Tetragonal Mg2Zn2SiGe from first principles

Mg2Zn2SiGe was derived from Zn4SiGe (P4/mmm; itself made from Mg4SiGe by substitution) by making a 1 + 1 superlattice of Zn and Mg (001) planes.

Method
PBEsol: plane-wave DFT (GPAW), gave the structure
PET-OMAD-S: machine-learned potential, relaxed for itself
r2SCAN: meta-GGA DFT (VASP), at the PBEsol geometry
PBEsol+D3(BJ): plane-wave DFT (VASP), relaxed for itself

Computing times, on virtual CPUs of a shared server
Method | k-points | One run
PBEsol (GPAW) | 8×8×6 | 11 min on 2 CPUs
PBEsol+D3(BJ) (VASP) | 8×8×6 | not given
r2SCAN (VASP) | 8×8×6 | not given
PET-OMAD-S | n/a | under 1 s on 1 CPU
One run is the wall time to compute the 6-atom cell from scratch, at fixed geometry with those k-points, plus any analysis of its bands, orbitals and charges, which differs between methods.

The density of states is a broadened average over interpolated bands, and can be 20% or more from the value at the Fermi level itself.

Properties
Method | Formation energy (eV/atom) | Volume per atom (Å³) | Bulk modulus (GPa) | Density of states within 0.4 eV of E_F (states/eV per atom)
PBEsol | −0.029 | 18.98 | n/a | 0.18
PET-OMAD-S | −0.040 | 18.94 | 63 | n/a
r2SCAN | n/a | n/a | n/a | 0.13
PBEsol+D3(BJ) | −0.028 | 18.23 | n/a | 0.16

It has no band gap in PBEsol.

Stability
At 0 K, local-orbital PBE in the program SIESTA finds it unstable, with imaginary vibration at the zone centre (down to 38i cm⁻¹).

Structure
The crystal is tetragonal (P4mm). Its primitive cell in extended XYZ format, in Å:
6
Lattice="4.369 0 0 0 4.369 0 0 0 5.9648" pbc="T T T"
Si 2.184 2.184 2.839
Mg 2.184 0 4.461
Mg 0 2.184 4.461
Zn 0 2.184 1.517
Zn 2.184 0 1.517
Ge 0 0 0.117